Relaxed structures: W2Mo2SeSTe6

In W2Mo2SeSTe6, every Mo atom was replaced by Ti or Hf. Each began in the structure of W2Mo2SeSTe6, and the atoms and the lattice relaxed within its symmetry.

W2Mo2SeSTe6 (Pm), relaxed in LDA (SIESTA):
{"group": "Pm", "cell": {"a": 5.92, "b": 3.427, "c": 13.656, "beta": 91.4}, "sites": [["Mo", "1a", 0.3239, 0, 0.7445], ["Mo", "1b", 0.8134, 0.5, 0.7458], ["S", "1b", 0.8526, 0.5, 0.3633], ["Se", "1a", 0.6474, 0, 0.6267], ["Te", "1a", 0.3416, 0, 0.1249], ["Te", "1a", 0.3582, 0, 0.3918], ["Te", "1a", 0.6596, 0, 0.8828], ["Te", "1b", 0.1414, 0.5, 0.6102], ["Te", "1b", 0.1599, 0.5, 0.8789], ["Te", "1b", 0.8391, 0.5, 0.1161], ["W", "1a", 0.6939, 0, 0.2571], ["W", "1b", 0.1688, 0.5, 0.2578]]}

W2Ti2SeSTe6 (Pm), relaxed in LDA (SIESTA):
{"group": "Pm", "cell": {"a": 6.025, "b": 3.477, "c": 13.557, "beta": 92.1}, "sites": [["S", "1b", 0.8623, 0.5, 0.3628], ["Se", "1a", 0.6378, 0, 0.6291], ["Te", "1a", 0.3451, 0, 0.1264], ["Te", "1a", 0.3682, 0, 0.3919], ["Te", "1a", 0.6548, 0, 0.8842], ["Te", "1b", 0.1322, 0.5, 0.6076], ["Te", "1b", 0.1556, 0.5, 0.8796], ["Te", "1b", 0.8426, 0.5, 0.1167], ["Ti", "1a", 0.3174, 0, 0.7434], ["Ti", "1b", 0.8079, 0.5, 0.7414], ["W", "1a", 0.7017, 0, 0.2581], ["W", "1b", 0.1744, 0.5, 0.2588]]}

W2Hf2SeSTe6 (Pm), relaxed in LDA (SIESTA):
{"group": "Pm", "cell": {"a": 6.135, "b": 3.544, "c": 13.659, "beta": 92.01}, "sites": [["Hf", "1a", 0.3164, 0, 0.7438], ["Hf", "1b", 0.81, 0.5, 0.7415], ["S", "1b", 0.8609, 0.5, 0.3604], ["Se", "1a", 0.6383, 0, 0.6233], ["Te", "1a", 0.3451, 0, 0.1293], ["Te", "1a", 0.3663, 0, 0.3885], ["Te", "1a", 0.6561, 0, 0.8897], ["Te", "1b", 0.1339, 0.5, 0.6018], ["Te", "1b", 0.1564, 0.5, 0.8865], ["Te", "1b", 0.8421, 0.5, 0.119], ["W", "1a", 0.7023, 0, 0.2578], ["W", "1b", 0.1722, 0.5, 0.2585]]}

W2Hf2SeSTe6 (Pm), held on the lattice of W2Mo2SeSTe6, relaxed in rev-vdW-DF2 (VASP):
{"group": "Pm", "cell": {"a": 5.977, "b": 3.457, "c": 13.961, "beta": 91.29}, "sites": [["Hf", "1a", 0.3177, 0, 0.7416], ["Hf", "1b", 0.8132, 0.5, 0.7395], ["S", "1b", 0.8553, 0.5, 0.3636], ["Se", "1a", 0.6433, 0, 0.6197], ["Te", "1a", 0.3454, 0, 0.1295], ["Te", "1a", 0.3609, 0, 0.3895], ["Te", "1a", 0.6563, 0, 0.8904], ["Te", "1b", 0.1399, 0.5, 0.5969], ["Te", "1b", 0.157, 0.5, 0.8902], ["Te", "1b", 0.8422, 0.5, 0.121], ["W", "1a", 0.6972, 0, 0.2587], ["W", "1b", 0.1716, 0.5, 0.2593]]}

W2Hf2SeSTe6 (Pm), held on the lattice of W2Mo2SeSTe6, relaxed in LDA (SIESTA):
{"group": "Pm", "cell": {"a": 5.92, "b": 3.427, "c": 13.658, "beta": 91.39}, "sites": [["Hf", "1a", 0.3162, 0, 0.7416], ["Hf", "1b", 0.8121, 0.5, 0.7401], ["S", "1b", 0.8572, 0.5, 0.3648], ["Se", "1a", 0.6415, 0, 0.6184], ["Te", "1a", 0.3459, 0, 0.1267], ["Te", "1a", 0.3629, 0, 0.3921], ["Te", "1a", 0.6557, 0, 0.8922], ["Te", "1b", 0.1372, 0.5, 0.5958], ["Te", "1b", 0.1573, 0.5, 0.8923], ["Te", "1b", 0.8427, 0.5, 0.1177], ["W", "1a", 0.6991, 0, 0.259], ["W", "1b", 0.1722, 0.5, 0.2593]]}
